Computed properties of K2AgBr7 (I4/mmm)

K2AgBr7 was modelled from Rb2AuBr7 (I4/mmm) by replacing Au by Ag, then replacing Rb by K.

Method
VASP relaxed the cell in HSE06, with PBE PAW potentials (K_sv, Br, Ag), a 450 eV cutoff, Gaussian smearing of 0.02 eV, 25% exact exchange screened at 0.2 1/Å, and energies, forces and stresses corrected to twice the k-points along each axis by r2SCAN's change. A copy was also relaxed with r2SCAN (VASP) and the machine-learned potential PET-OMat-S.

Computing times, on virtual CPUs of a shared Intel Xeon server
Method | k-points | One run
HSE06 (VASP) | 3×3×3 | 6.2 min on 8 CPUs
r2SCAN (VASP) | 4×4×4 | 3.6 min on 2 CPUs
MS1 (VASP) | 4×4×4 | 3.4 min on 2 CPUs
LAK (VASP) | 4×4×4 | 4 min on 2 CPUs
DD-RSH-CAM (VASP) | 2×2×2 | 5.7 min on 2 CPUs
PET-OMat-S | n/a | under 1 s on 1 CPU
One run is the wall time to compute the 10-atom cell from scratch, at fixed geometry with those k-points, plus any analysis of its bands, orbitals and charges, which differs between methods. One run of DD-RSH-CAM (VASP) leaves out the run for its permittivity. Semilocal runs correct the energies, forces and stresses of HSE06 (VASP) for a coarse k-mesh, and a single run's time leaves them out.

A machine-learned potential finds that this structure, once disturbed, distorts and gains at least 49 meV per atom. The formation energy's elemental references include the Br2 molecule.

Structure
The crystal is tetragonal (I4/mmm). Its primitive cell in POSCAR format:
K2AgBr7
1.0
-4.0258 4.0258 5.6698
4.0258 -4.0258 5.6698
4.0258 4.0258 -5.6698
Br K Ag
7 2 1
Direct
0.5 0.5 0
0.2781 0.2781 0
0.7219 0.7219 0
0.2163 0.2163 0.4326
0.7837 0.7837 0.5674
0.2163 0.7837 0
0.7837 0.2163 0
0.75 0.25 0.5
0.25 0.75 0.5
0 0 0

Properties
Property | HSE06 | r2SCAN | PET-OMat-S
Band gap (eV) | 1.28 | 0.62 | n/a
Formation energy (eV/atom) | −0.825 | −0.982 | −0.891
Volume per atom (Å³) | 36.76 | 35.46 | 37.60
Harmonic-mean electron mass (m_e) | 0.299 | 0.198 | n/a

In HSE06 the gap is direct. Local-orbital LDA in the program SIESTA disagrees on the band gap, giving 0.11 eV.

Stability
At 0 K, PBEsol in the program VASP finds it unstable, with imaginary vibration at the zone centre (down to 38i cm⁻¹).